Orthorhombic KCuInS3 from first principles

This crystal was modelled from NaCuInS3 (Imm2; itself made from Sr2CuO3 by substitution) by replacing Na by K.

How was it computed?
We optimised the atoms and lattice with plane-wave PBE in VASP, keeping the symmetry. For comparison we relaxed it with the machine-learned potential PET-MAD-S 1.6.

Computing times, on virtual CPUs of a shared server
Method | k-points | One run
PBE (VASP) | 9×9×9 | 3.3 min on 6 CPUs
TPSS (VASP) | 9×9×9 | 15 min on 6 CPUs
PET-MAD-S 1.6 | n/a | under 1 s on 1 CPU
One run is the wall time to compute the 6-atom cell from scratch, at fixed geometry with those k-points, plus any analysis of its bands, orbitals and charges, which differs between methods.

A machine-learned potential finds that this structure, once disturbed, distorts and gains at least 197 meV per atom. The density of states is a broadened average over interpolated bands, and can be 20% or more from the value at the Fermi level itself. The formation energy's elemental references include the S8 molecule.

Where are the atoms?
data_KCuInS3
_symmetry_space_group_name_H-M 'Imm2'
_symmetry_Int_Tables_number 44
_cell_length_a 3.89
_cell_length_b 4.77
_cell_length_c 14.363
_cell_angle_alpha 90
_cell_angle_beta 90
_cell_angle_gamma 90
loop_
_atom_site_label
_atom_site_fract_x
_atom_site_fract_y
_atom_site_fract_z
K1 0.5 0 0.1476
S1 0 0 0.9768
S2 0.5 0 0.353
S3 0 0.5 0.1696
Cu1 0 0.5 0.0084
In1 0 0.5 0.3445

What does the calculation predict?
Method | Formation energy (eV/atom) | Volume per atom (Å³) | Density of states at E_F (states/eV per atom)
PBE | −0.360 | 22.21 | 0.38
PET-MAD-S 1.6 | −0.549 | 21.47 | n/a

It has no band gap in PBE, and the states at the Fermi level are mainly S p and Cu d.

What is known of its stability?
At 0 K, PET-MAD-S 1.6 finds it unstable, with imaginary vibration at the zone centre (down to 192i cm⁻¹).